Relaxed structures: ScHf5C6

Films of ScHf5C6 with (010) faces were cut to different thicknesses. Each has the bulk's composition, and bare surfaces. Indices refer to the conventional cell of the ordered crystal (C2/m). On the cubic axes of the simpler crystal in which Sc and Hf aren't told apart, (010) is of the type {110}. The in-plane lattice was held at the bulk's, and all atoms relaxed.

The (010) surface of ScHf5C6 (C2/m), 4.9 Å film, relaxed in r2SCAN:
12
Lattice="5.6825 -0.0014 0 -1.8932 5.3659 0 0 0 16.2851" pbc="T T F"
C 3.767 1.31 6.529
C 0.022 4.054 6.529
Hf 0 0 6.626
Hf 1.895 2.682 6.627
Hf 2.841 -0.001 8.143
C 0.954 1.336 8.143
Sc -0.947 2.683 8.143
C 2.836 4.028 8.143
Hf 0 0 9.659
Hf 1.895 2.682 9.659
C 3.767 1.31 9.756
C 0.022 4.054 9.756

The (010) surface of ScHf5C6 (C2/m), 4.9 Å film, relaxed in PBEsol:
12
Lattice="5.6366 -0.0024 0 -1.8789 5.3253 0 0 0 16.2851" pbc="T T F"
C 3.74 1.305 6.546
C 0.018 4.018 6.546
Hf 0 0 6.628
Hf 1.879 2.661 6.628
Hf 2.818 -0.001 8.143
C 0.944 1.327 8.143
Sc -0.939 2.663 8.143
C 2.813 3.996 8.143
Hf 0 0 9.657
C 3.74 1.305 9.74
Hf 1.879 2.661 9.657
C 0.018 4.018 9.74

The (010) surface of ScHf5C6 (C2/m), 9.8 Å film, relaxed in r2SCAN:
24
Lattice="5.6825 -0.0014 0 -1.8932 5.3659 0 0 0 21.1687" pbc="T T F"
C 3.767 1.311 6.515
C 0.022 4.054 6.515
Hf 0 0 6.634
Hf 1.895 2.682 6.633
C 0.957 1.334 8.042
C 2.832 4.031 8.042
Hf 2.841 -0.001 8.098
Sc -0.947 2.683 8.101
Hf 0 0 9.824
C 3.783 1.326 9.804
Hf 1.895 2.682 9.811
C 0.006 4.038 9.804
Hf -0.947 2.683 11.345
Hf 2.841 -0.001 11.357
C 0.953 1.355 11.365
C 2.837 4.009 11.365
Sc 0 0 13.068
C 3.779 1.348 13.127
Hf 1.895 2.682 13.071
C 0.011 4.017 13.127
Hf 2.841 -0.001 14.535
Hf -0.947 2.683 14.534
C 0.968 1.371 14.653
C 2.821 3.994 14.653

The (010) surface of ScHf5C6 (C2/m), 9.8 Å film, relaxed in PBEsol:
24
Lattice="5.6366 -0.0024 0 -1.8789 5.3253 0 0 0 21.1687" pbc="T T F"
C 3.741 1.306 6.548
C 0.016 4.017 6.548
Hf 0 0 6.657
Hf 1.879 2.661 6.656
Hf 2.818 -0.001 8.129
C 0.947 1.325 8.071
Sc -0.939 2.663 8.127
C 2.811 3.998 8.071
Hf 0 0 9.82
C 3.753 1.317 9.799
Hf 1.879 2.661 9.808
C 0.005 4.006 9.799
Hf -0.939 2.663 11.348
Hf 2.818 -0.001 11.361
C 0.944 1.343 11.37
C 2.813 3.98 11.37
Sc 0 0 13.041
Hf 1.879 2.661 13.04
C 3.75 1.336 13.098
C 0.008 3.987 13.098
Hf 2.818 -0.001 14.512
Hf -0.939 2.663 14.511
C 0.956 1.354 14.621
C 2.802 3.969 14.621

The (010) surface of ScHf5C6 (C2/m), 14.7 Å film, relaxed in r2SCAN:
36
Lattice="5.6825 -0.0014 0 -1.8932 5.3659 0 0 0 26.0523" pbc="T T F"
C 3.766 1.31 6.485
C 0.023 4.055 6.485
Hf 0 0 6.606
Hf 1.895 2.682 6.604
C 0.958 1.334 8.01
C 2.832 4.03 8.01
Hf 2.841 -0.001 8.095
Sc -0.947 2.683 8.092
Hf 0 0 9.807
C 3.783 1.325 9.75
Hf 1.895 2.682 9.789
C 0.007 4.039 9.75
C 0.952 1.355 11.344
C 2.838 4.01 11.344
Hf 2.841 -0.001 11.396
Hf -0.947 2.683 11.39
Sc 0 0 13.026
C 3.768 1.358 13.026
Hf 1.895 2.682 13.026
C 0.021 4.006 13.026
Hf 2.841 -0.001 14.656
C 0.952 1.355 14.709
Hf -0.947 2.683 14.663
C 2.838 4.01 14.709
Hf 0 0 16.246
C 3.783 1.325 16.302
Hf 1.895 2.682 16.264
C 0.007 4.039 16.302
Hf 2.841 -0.001 17.957
C 0.958 1.334 18.042
Sc -0.947 2.683 17.961
C 2.832 4.03 18.042
Hf 0 0 19.446
Hf 1.895 2.682 19.449
C 3.766 1.31 19.567
C 0.023 4.055 19.567

The (010) surface of ScHf5C6 (C2/m), 14.7 Å film, relaxed in PBEsol:
36
Lattice="5.6366 -0.0024 0 -1.8789 5.3253 0 0 0 26.0523" pbc="T T F"
C 3.741 1.306 6.541
C 0.016 4.016 6.541
Hf 0 0 6.646
Hf 1.879 2.661 6.644
Hf 2.818 -0.001 8.141
C 0.948 1.325 8.057
Sc -0.939 2.663 8.133
C 2.809 3.998 8.057
Hf 0 0 9.822
C 3.752 1.317 9.771
Hf 1.879 2.661 9.806
C 0.006 4.006 9.771
Hf 2.818 -0.001 11.411
C 0.943 1.342 11.364
Hf -0.939 2.663 11.402
C 2.815 3.981 11.364
Sc 0 0 13.026
C 3.742 1.344 13.026
Hf 1.879 2.661 13.026
C 0.015 3.979 13.026
Hf 2.818 -0.001 14.642
C 0.943 1.342 14.688
Hf -0.939 2.663 14.65
C 2.815 3.981 14.688
Hf 0 0 16.23
Hf 1.879 2.661 16.246
C 3.752 1.317 16.281
C 0.006 4.006 16.281
Hf 2.818 -0.001 17.912
Sc -0.939 2.663 17.919
C 0.948 1.325 17.995
C 2.809 3.998 17.995
Hf 0 0 19.406
Hf 1.879 2.661 19.408
C 3.741 1.306 19.512
C 0.016 4.016 19.512
